Crystal record: La2PdGa (Amm2)

La2PdGa was modelled from La2PtGa (Amm2) by replacing Pt by Pd.

We optimised the atoms and lattice with plane-wave PBEsol in our DFT code, keeping the symmetry. For comparison we relaxed it with the machine-learned potential SevenNet-l3i5.

Computing times, on virtual CPUs of a shared AMD EPYC server
Method | k-points | One run
PBEsol (our DFT code) | 9×10×10 | 60 s on 1 CPU
r2SCAN (our DFT code) | 9×10×10 | 58 s on 1 CPU
OFR2 (VASP) | 9×10×10 | not given
HSE06 (VASP) | 8×8×8 | not given
SevenNet-l3i5 | n/a | under 1 s on 1 CPU
One run is the wall time to compute the 4-atom cell from scratch, at fixed geometry with those k-points, plus any analysis of its bands, orbitals and charges, which differs between methods. HSE06 (VASP) takes its exact exchange from every second k-point along each axis.

The plasma energy is the unscreened one, from the bands' slopes on the Fermi surface, which was sampled on a fine grid of its own, and not on the k-mesh. It is not the plasmon's energy, which is shifted by transitions between bands. Among metals that have been measured, Drude fits to optical data mostly come within 10% of such values for simple and noble metals. They are up to about 40% lower for transition metals and their compounds, and lower still for strongly correlated ones. The mean over directions is a root mean square. The product ρλ of resistivity and mean free path follows from the Fermi surface alone, which was sampled on a fine grid of its own, and not on the k-mesh. It assumes one mean free path λ for all electrons, and gives neither ρ nor λ by itself. The smaller it is, the less resistivity a thin film's or wire's surfaces add. As a guide to real films it is rough: among metals that have been measured, fits to resistivity against thickness match it for some, and are larger for most, at times tenfold. The mean over directions is a harmonic one.

data_La2PdGa
_symmetry_space_group_name_H-M 'Amm2'
_symmetry_Int_Tables_number 38
_cell_length_a 4.358
_cell_length_b 4.439
_cell_length_c 10.546
_cell_angle_alpha 90
_cell_angle_beta 90
_cell_angle_gamma 90
loop_
_atom_site_label
_atom_site_fract_x
_atom_site_fract_y
_atom_site_fract_z
Ga1 0.5 0 0.4255
La1 0 0 0.0018
La2 0.5 0 0.716
Pd1 0 0 0.2842

Formation energy (eV/atom): PBEsol gives −0.639, SevenNet-l3i5 gives −0.718
Volume per atom (Å³): PBEsol gives 25.50, SevenNet-l3i5 gives 26.89
Drude plasma energy (mean over directions), in eV: PBEsol gives 2.97
Resistivity times mean free path, ρλ (mean over directions), in 10⁻¹⁶ Ω m²: PBEsol gives 15.7

It has no band gap in PBEsol. It has none in HSE06 either. The hybrid HSE06 in our DFT code has no result, as it relaxes the parent to another structure.

At 0 K, PBEsol finds no imaginary vibration in a supercell of 108 atoms, though SevenNet-l3i5 finds a vibration that is very soft or unstable.